Relaxed structures: VSCl

A uniaxial stress strained VSCl along [010]. Positive strain is tensile. Indices refer to the conventional cell of the ordered crystal (C2/m). The atoms and the rest of the lattice relaxed, so that the only stress is the imposed one.

VSCl (C2/m), -0.8% uniaxial strain along [010], relaxed in r2SCAN+D3(BJ) (VASP):
{"group": "C2/m", "cell": {"a": 11.887, "b": 3.216, "c": 5.72, "beta": 96.58}, "sites": [["Cl", "4i", 0.1415, 0, 0.8881], ["S", "4i", 0.118, 0.5, 0.3803], ["V", "4i", 0.2447, 0, 0.3087]]}

VSCl (C2/m), -0.8% uniaxial strain along [010], relaxed in rev-vdW-DF2 (VASP):
{"group": "C2/m", "cell": {"a": 11.956, "b": 3.201, "c": 5.713, "beta": 96.99}, "sites": [["Cl", "4i", 0.1411, 0, 0.889], ["S", "4i", 0.1169, 0.5, 0.3816], ["V", "4i", 0.2445, 0, 0.307]]}

VSCl (C2/m), -1.6% uniaxial strain along [010], relaxed in r2SCAN+D3(BJ) (VASP):
{"group": "C2/m", "cell": {"a": 11.912, "b": 3.19, "c": 5.727, "beta": 96.59}, "sites": [["Cl", "4i", 0.1413, 0, 0.8883], ["S", "4i", 0.1178, 0.5, 0.3807], ["V", "4i", 0.245, 0, 0.3088]]}

VSCl (C2/m), -1.6% uniaxial strain along [010], relaxed in rev-vdW-DF2 (VASP):
{"group": "C2/m", "cell": {"a": 12.002, "b": 3.175, "c": 5.719, "beta": 97.29}, "sites": [["Cl", "4i", 0.141, 0, 0.8885], ["S", "4i", 0.1168, 0.5, 0.3812], ["V", "4i", 0.2449, 0, 0.3069]]}

VSCl (C2/m), -2.4% uniaxial strain along [010], relaxed in r2SCAN+D3(BJ) (VASP):
{"group": "C2/m", "cell": {"a": 11.948, "b": 3.164, "c": 5.733, "beta": 96.76}, "sites": [["Cl", "4i", 0.1413, 0, 0.8881], ["S", "4i", 0.1177, 0.5, 0.3806], ["V", "4i", 0.2453, 0, 0.3089]]}

VSCl (C2/m), -2.4% uniaxial strain along [010], relaxed in rev-vdW-DF2 (VASP):
{"group": "C2/m", "cell": {"a": 12.056, "b": 3.149, "c": 5.724, "beta": 97.68}, "sites": [["Cl", "4i", 0.141, 0, 0.8876], ["S", "4i", 0.1166, 0.5, 0.3803], ["V", "4i", 0.2453, 0, 0.3069]]}

VSCl (C2/m), -2.4% uniaxial strain along [010], other dimensions held, relaxed in r2SCAN+D3(BJ) (VASP):
{"group": "C2/m", "cell": {"a": 11.868, "b": 3.164, "c": 5.713, "beta": 96.56}, "sites": [["Cl", "4i", 0.1405, 0, 0.8891], ["S", "4i", 0.1168, 0.5, 0.3813], ["V", "4i", 0.2451, 0, 0.3086]]}

VSCl (C2/m), -2.4% uniaxial strain along [010], other dimensions held, relaxed in rev-vdW-DF2 (VASP):
{"group": "C2/m", "cell": {"a": 11.915, "b": 3.149, "c": 5.707, "beta": 96.74}, "sites": [["Cl", "4i", 0.1398, 0, 0.8911], ["S", "4i", 0.1156, 0.5, 0.3838], ["V", "4i", 0.2452, 0, 0.307]]}
